Relaxed structures: NbSiC2

The amount of Sb in strained NbSiC2 was varied, by putting it in place of one Si atom (site 2 of 2) in cells of 32 and 16 atoms. In each cell the atoms and the lattice normal to the strained plane relaxed.

NbSiC2 (Cm), under +1.2% of biaxial strain in the (11-20) plane (on the ordered crystal's own axes), relaxed in PBE:
{"group": "Cm", "cell": {"a": 5.642, "b": 3.195, "c": 11.151, "beta": 90.0}, "sites": [["C", "2a", 0.1658, 0.5, 0.4783], ["C", "2a", 0.1673, 0.5, 0.0258], ["C", "2a", 0.336, 0, 0.2519], ["C", "2a", 0.4972, 0.5, 0.7512], ["Nb", "2a", 0.1667, 0.5, 0.6767], ["Nb", "2a", 0.4981, 0.5, 0.9404], ["Si", "2a", 0.1684, 0.5, 0.1994], ["Si", "2a", 0.3338, 0, 0.4281]]}

Sb substituting for Si (site 2 of 2) in NbSiC2 (Cm), under +1.2% of biaxial strain in the (11-20) plane (on the ordered crystal's own axes), 12.5% Sb, relaxed in PBE:
32
Lattice="0 0 6.4716 0 -5.6425 -3.2358 11.1505 0 -3.2358" pbc="T T T"
Nb 7.539 -4.693 -4.854
Si 4.836 -3.75 -3.219
Nb 7.56 -1.884 -3.245
C 0.303 -4.699 -1.618
Si 2.209 -4.701 -1.618
C 5.359 -4.71 -1.618
Nb 7.567 -4.704 -1.618
C 8.346 -2.819 -1.618
Nb 10.432 -2.772 -1.618
Si 4.839 -0.96 -1.618
C 2.873 -3.688 -0.117
Si 4.836 -3.75 -0.017
C 0.303 -1.881 -0.002
Si 2.211 -1.876 0.003
C 5.352 -1.88 0.007
Nb 7.56 -1.884 0.009
C 8.347 -0.006 -0.013
Nb 10.433 -0.03 -0.043
C 0.058 -4.698 1.618
Sb 2.181 -4.702 1.618
C 5.302 -4.703 1.618
C 8.385 -2.834 1.618
Nb 10.494 -2.825 1.618
C 2.828 -0.934 1.618
Si 4.798 -0.94 1.618
C 0.303 -1.881 3.238
Si 2.211 -1.876 3.233
C 5.352 -1.88 3.229
C 8.347 -0.006 3.249
Nb 10.433 -0.03 3.279
C 2.873 -3.688 3.353
C 2.875 -1.073 4.854

Sb substituting for Si (site 2 of 2) in NbSiC2 (Cm), under +1.2% of biaxial strain in the (11-20) plane (on the ordered crystal's own axes), 25% Sb, relaxed in PBE:
16
Lattice="0 0 3.2888 0 2.8212 1.6444 -22.301 0 0" pbc="T T T"
C -22.002 0.94 1.644
Si -20.086 0.936 1.644
C -17.077 0.944 1.644
Nb -14.895 0.943 1.644
C -11.121 0.94 1.644
Sb -9.001 0.935 1.644
C -5.639 0.941 1.644
Nb -3.422 0.938 1.644
C -14.145 0.01 3.289
Nb -12.064 0.008 3.289
C -2.663 0.006 3.289
Nb -0.591 0.006 3.289
C -19.533 1.874 3.289
Si -17.596 1.881 3.289
C -8.031 1.869 3.289
Si -6.073 1.877 3.289
